Pd4AuSnAs2 (Immm)

Pd4AuSnAs2 was derived from Ni5SnAs2 (Immm) by replacing Ni by Au, then replacing 80% of the Au by Pd in an ordered pattern.

How was it computed?
We optimised the atoms and lattice with plane-wave PBEsol in our DFT code, keeping the symmetry. For comparison we relaxed it with the hybrid HSE06 (our DFT code) and the machine-learned potential PET-MAD-S 1.6.

Computing times, on virtual CPUs of a shared AMD EPYC server
Method | k-points | One run
PBEsol (our DFT code) | 9×9×9 | 85 s on 1 CPU
r2SCAN (VASP) | 9×9×9 | not given
HSE06 (our DFT code) | 7×7×7 | 85 s on 8 CPUs
PET-MAD-S 1.6 | n/a | under 1 s on 1 CPU
One run is the wall time to compute the 8-atom cell from scratch, at fixed geometry with those k-points, plus any analysis of its bands, orbitals and charges, which differs between methods.

The cell's proportions changed by 23% as it relaxed. A machine-learned potential finds that this structure, once disturbed, distorts and gains at least 27 meV per atom. HSE06 tends to make a metal's bands too wide and its moments too large, so a GGA is often nearer to measurement. The density of states is a broadened average over interpolated bands, and can be 20% or more from the value at the Fermi level itself.

Where are the atoms?
The crystal is orthorhombic (Immm). Its primitive cell in POSCAR format:
Pd4AuSnAs2
1.0
-3.3194 0 0
0 5.7487 0
1.6597 -2.8744 -7.0293
Au Pd As Sn
1 4 2 1
Direct
0 0 0
0.6291 0.8793 0.2582
0.3709 0.1207 0.7418
0.6291 0.3789 0.2582
0.3709 0.6211 0.7418
0.7768 0.7768 0.5536
0.2232 0.2232 0.4464
0 0.5 0

What is known of its stability?
At 0 K, PET-MAD-S 1.6 finds it unstable, with imaginary vibration in a supercell of 32 atoms (down to 61i cm⁻¹).

What does the calculation predict?
Formation energy (eV/atom): PBEsol gives −0.306, HSE06 gives −0.408, PET-MAD-S 1.6 gives −0.277
Volume per atom (Å³): PBEsol gives 16.77, HSE06 gives 16.95, PET-MAD-S 1.6 gives 17.27
Bulk modulus (GPa): PET-MAD-S 1.6 gives 121
Density of states within 0.4 eV of E_F (states/eV per atom): PBEsol gives 0.47, HSE06 gives 0.32

It has no band gap in PBEsol, and the states at the Fermi level are mainly Pd d and As p. It has none in HSE06 either.